HfSbO4 (C2/m)

HfSbO4 was derived from HfSbS4 (C2/m) by replacing S by O.

Method
We optimised the atoms and lattice with plane-wave r2SCAN+D3(BJ) in VASP, keeping the symmetry. For comparison we relaxed it with rev-vdW-DF2 (VASP) and vdW-DF2 (VASP).

Computing times, on virtual CPUs of a shared Intel Xeon server
Method | k-points | One run
r2SCAN+D3(BJ) (VASP) | 13×8×13 | 3.7 min on 4 CPUs
rev-vdW-DF2 (VASP) | 13×8×13 | 2.1 min on 4 CPUs
vdW-DF2 (VASP) | 13×8×13 | 2.2 min on 4 CPUs
One run is the wall time to compute the 6-atom cell from scratch, at fixed geometry with those k-points, plus any analysis of its bands, orbitals and charges, which differs between methods.

A machine-learned potential finds that this structure, once disturbed, distorts and gains at least 75 meV per atom. vdW-DF2 is the second nonlocal van der Waals functional, made for molecules. The density of states is a broadened average over interpolated bands, and can be 20% or more from the value at the Fermi level itself.

Properties
Property | Method and value
Formation energy (eV/atom) | r2SCAN+D3(BJ) gives −2.339, rev-vdW-DF2 gives −2.287, vdW-DF2 gives −2.359
Volume per atom (Å³) | r2SCAN+D3(BJ) gives 13.93, rev-vdW-DF2 gives 14.27, vdW-DF2 gives 15.38
Density of states at E_F (states/eV per atom) | r2SCAN+D3(BJ) gives 0.36, rev-vdW-DF2 gives 0.38, vdW-DF2 gives 0.42

It has no band gap in r2SCAN+D3(BJ), and the states at the Fermi level are mainly O p and Sb s. The hybrid HSE06+D3(BJ) in the program VASP has no result, as it failed a test of convergence.

Structure
The crystal is monoclinic (C2/m). Its primitive cell in extended XYZ format, in Å:
6
Lattice="0 3.259 0 -2.477 0 5.097 5.3203 -1.6295 -0.5977" pbc="T T T"
O -0.785 0 3.842
O 3.628 1.63 0.657
O 2.391 0 3.25
O 0.452 1.63 1.249
Sb -1.239 1.63 2.549
Hf 0 0 0